Relaxed structures: MgLa2O4

In MgLa2O4, every La atom was replaced by Y or In. Each began in the structure of MgLa2O4, and the atoms and the lattice relaxed within its symmetry.

MgLa2O4 (I4/mmm), unstable to distortion according to a learned potential, relaxed in AM05 (Quantum ESPRESSO):
{"group": "I4/mmm", "cell": {"a": 3.886, "c": 12.448}, "sites": [["La", "4e", 0, 0, 0.3632], ["Mg", "2a", 0, 0, 0], ["O", "4c", 0, 0.5, 0], ["O", "4e", 0, 0, 0.178]]}

MgY2O4 (I4/mmm), unstable to distortion according to a learned potential, relaxed in PBEsol (VASP):
{"group": "I4/mmm", "cell": {"a": 3.756, "c": 11.696}, "sites": [["Mg", "2a", 0, 0, 0], ["O", "4c", 0, 0.5, 0], ["O", "4e", 0, 0, 0.1813], ["Y", "4e", 0, 0, 0.3641]]}

MgY2O4 (I4/mmm), unstable to distortion according to a learned potential, relaxed in AM05 (Quantum ESPRESSO):
{"group": "I4/mmm", "cell": {"a": 3.766, "c": 11.708}, "sites": [["Mg", "2a", 0, 0, 0], ["O", "4c", 0, 0.5, 0], ["O", "4e", 0, 0, 0.1818], ["Y", "4e", 0, 0, 0.3641]]}

MgIn2O4 (I4/mmm), unstable to distortion according to a learned potential, relaxed in r2SCAN (VASP):
{"group": "I4/mmm", "cell": {"a": 3.782, "c": 11.223}, "sites": [["In", "4e", 0, 0, 0.3636], ["Mg", "2a", 0, 0, 0], ["O", "4c", 0, 0.5, 0], ["O", "4e", 0, 0, 0.1851]]}

MgIn2O4 (I4/mmm), unstable to distortion according to a learned potential, relaxed in PBEsol (VASP):
{"group": "I4/mmm", "cell": {"a": 3.793, "c": 11.219}, "sites": [["In", "4e", 0, 0, 0.3637], ["Mg", "2a", 0, 0, 0], ["O", "4c", 0, 0.5, 0], ["O", "4e", 0, 0, 0.1854]]}

MgY2O4 (I4/mmm), held on the lattice of MgLa2O4, relaxed in r2SCAN (VASP):
{"group": "I4/mmm", "cell": {"a": 3.888, "c": 12.52}, "sites": [["Mg", "2a", 0, 0, 0], ["O", "4c", 0, 0.5, 0], ["O", "4e", 0, 0, 0.1846], ["Y", "4e", 0, 0, 0.3628]]}

MgY2O4 (I4/mmm), held on the lattice of MgLa2O4, relaxed in PBEsol (VASP):
{"group": "I4/mmm", "cell": {"a": 3.873, "c": 12.416}, "sites": [["Mg", "2a", 0, 0, 0], ["O", "4c", 0, 0.5, 0], ["O", "4e", 0, 0, 0.1848], ["Y", "4e", 0, 0, 0.3629]]}
